Orthorhombic Ba4FeVO8 from first principles

The starting structure is that of Sr4FeMoO8 (Cmmm), with Mo replaced by V, and Sr replaced by Ba.

Method
VASP relaxed the atoms and the lattice in PBE+U, with PBE PAW potentials (O, V_pv, Fe_pv, Ba_sv_GW), a 520 eV cutoff, Gaussian smearing of 0.05 eV, U = 3.25 eV on V d, U = 5.3 eV on Fe d and 4×3×3 k-points along the computed cell's own vectors. r2SCAN was run once at that geometry, with no U, from the same starting spins. The spins are collinear and spin–orbit coupling is left out, so no moment has an orbital part. An atom's moment is the part within a sphere round it, so the atoms' moments needn't add up to the cell's. In a test, such moments on V to Ni lay typically 0.2 to 0.4 μB from measured ordered moments. In a test, a search of spin orders like the one below ended with antiparallel spins for three in four known antiferromagnets, and with parallel ones for seven in eight ferromagnets.

Computing times, on virtual CPUs of a shared Intel Xeon server
Method | k-points | Work | Runs | Total CPU time
PBE+U (VASP) | 4×3×3 | 1 cell of 28 atoms, relaxed | 8 | 9.1 h
r2SCAN (VASP) | 4×3×3 | 1 cell of 28 atoms, fixed geometry | 1 | 2.4 h
A total includes any relaxation, mostly from another method's geometry, and further runs for band edges, spin states, other properties or references, whose cells and meshes can differ.

The PBE+U formation energy is against the pure elements, each relaxed by the same method but with no U on V or Fe. It includes the fitted corrections of Wang et al. (2021) that the Materials Project uses: −0.687 eV for each O, −1.700 eV for each V and −2.256 eV for each Fe. In a test on known compounds, such values lay typically 0.05 eV per atom from measured enthalpies, and over 0.18 in one case of ten. It doesn't show whether the crystal is stable against other compounds.

Structure
The crystal is orthorhombic (Cmmm). Its 28-atom cell in extended XYZ format, in Å:
28
Lattice="-2.8521 6.6509 0 -5.7042 0 -5.7111 -5.7042 0 5.7111" pbc="T T T"
O -8.556 4.635 0
O -5.704 4.703 -2.856
O -8.556 1.948 2.856
O -11.408 2.016 0
O -4.215 0 -4.212
O -7.194 0 4.212
O -4.215 0 -1.499
O -7.194 0 1.499
O -2.852 4.635 0
O -5.704 4.703 2.856
O -8.556 1.948 -2.856
O -5.704 2.016 0
O -4.215 0 1.499
O -7.194 0 -1.499
O -4.215 0 4.212
O -7.194 0 -4.212
V -2.852 0 -2.856
V -2.852 0 2.856
Fe 0 0 0
Fe -5.704 0 0
Ba -8.556 1.917 0
Ba -5.704 1.902 -2.856
Ba -8.556 4.749 2.856
Ba -11.408 4.734 0
Ba -2.852 1.917 0
Ba -5.704 1.902 2.856
Ba -8.556 4.749 -2.856
Ba -5.704 4.734 0

Spin moments in μB, in the same order of atoms:
PBE+U: −0.12 0.00 0.00 0.12 0.06 0.06 −0.06 −0.06 0.12 0.00 0.00 −0.12 −0.06 −0.06 0.06 0.06 0.00 0.00 4.26 −4.26 0.00 0.00 0.00 0.00 0.00 0.00 0.00 0.00
r2SCAN: −0.16 0.00 0.00 0.16 0.08 0.08 −0.08 −0.08 0.16 0.00 0.00 −0.16 −0.08 −0.08 0.08 0.08 0.00 0.00 4.07 −4.07 0.00 0.00 0.00 0.00 0.00 0.00 0.00 0.00

Results
Property | Method and value
Net spin moment of the 28-atom cell | PBE+U gives 0.00 μB, r2SCAN gives 0.00 μB
Formation energy | PBE+U gives −2.764 eV/atom
Volume | PBE+U gives 15.48 Å³ per atom

In PBE+U the state given has antiparallel spins that cancel, and a gap at the computed k-points. Its spins started with sizes of 5 μB on Fe. The cell was doubled to hold this order. The crystal was first relaxed from a start with parallel spins, and two other patterns of signs were then tried at that geometry. The lower lay 2 meV per atom of Fe below the first state, so it was relaxed in its turn and is the one given. The first had parallel spins, with a net moment of 10.00 μB for this cell. So small a difference leaves the true order open. The relaxation kept the symmetry of the atoms and their starting spins. Any distortions of under 0.02 Å were then averaged out.